Relaxed structures: MoC

The outermost plane of C on both faces of a (11-20) film of MoC was replaced by Si, P or Ge. The film has 10 atoms in its cell. They relaxed, at the in-plane lattice that an earlier step gave it.

A (11-20) film of MoC, about 7 Å thick, relaxed in PBE (Quantum ESPRESSO):
10
Lattice="2.8241 0 0 0 5.0456 0 0 0 18.8338" pbc="T T F"
Mo 0 2.423 6.596
C 1.412 0.968 6.676
C 1.412 3.365 7.951
Mo 0 5.03 7.967
C 1.412 0.829 9.417
Mo 0 2.511 9.417
C 1.412 3.365 10.883
Mo 0 5.03 10.866
C 1.412 0.968 12.158
Mo 0 2.423 12.237

A (11-20) film of MoC, about 7 Å thick, with Si for the outermost C, relaxed in PBE (Quantum ESPRESSO):
10
Lattice="2.8241 0 0 0 5.0456 0 0 0 18.6408" pbc="T T F"
Si 1.412 0.56 5.809
Mo 0 2.714 6.387
Mo 0 0.023 7.922
C 1.412 3.396 7.87
C 1.412 0.876 9.32
Mo 0 2.557 9.32
Mo 0 0.023 10.719
C 1.412 3.396 10.771
Mo 0 2.714 12.254
Si 1.412 0.56 12.832

A (11-20) film of MoC, about 7 Å thick, with P for the outermost C, relaxed in PBE (Quantum ESPRESSO):
10
Lattice="2.8241 0 0 0 5.0456 0 0 0 18.6408" pbc="T T F"
P 1.412 0.696 6.013
Mo 0 2.654 6.421
Mo 0 0.003 7.907
C 1.412 3.366 7.873
C 1.412 0.855 9.32
Mo 0 2.526 9.32
Mo 0 0.003 10.734
C 1.412 3.366 10.768
Mo 0 2.654 12.22
P 1.412 0.696 12.628

A (11-20) film of MoC, about 7 Å thick, with Ge for the outermost C, relaxed in PBE (Quantum ESPRESSO):
10
Lattice="2.8241 0 0 0 5.0456 0 0 0 18.6408" pbc="T T F"
Ge 1.412 0.452 5.639
Mo 0 2.746 6.4
Mo 0 0.048 7.928
C 1.412 3.422 7.871
C 1.412 0.902 9.32
Mo 0 2.581 9.32
Mo 0 0.048 10.713
C 1.412 3.422 10.769
Mo 0 2.746 12.241
Ge 1.412 0.452 13.002
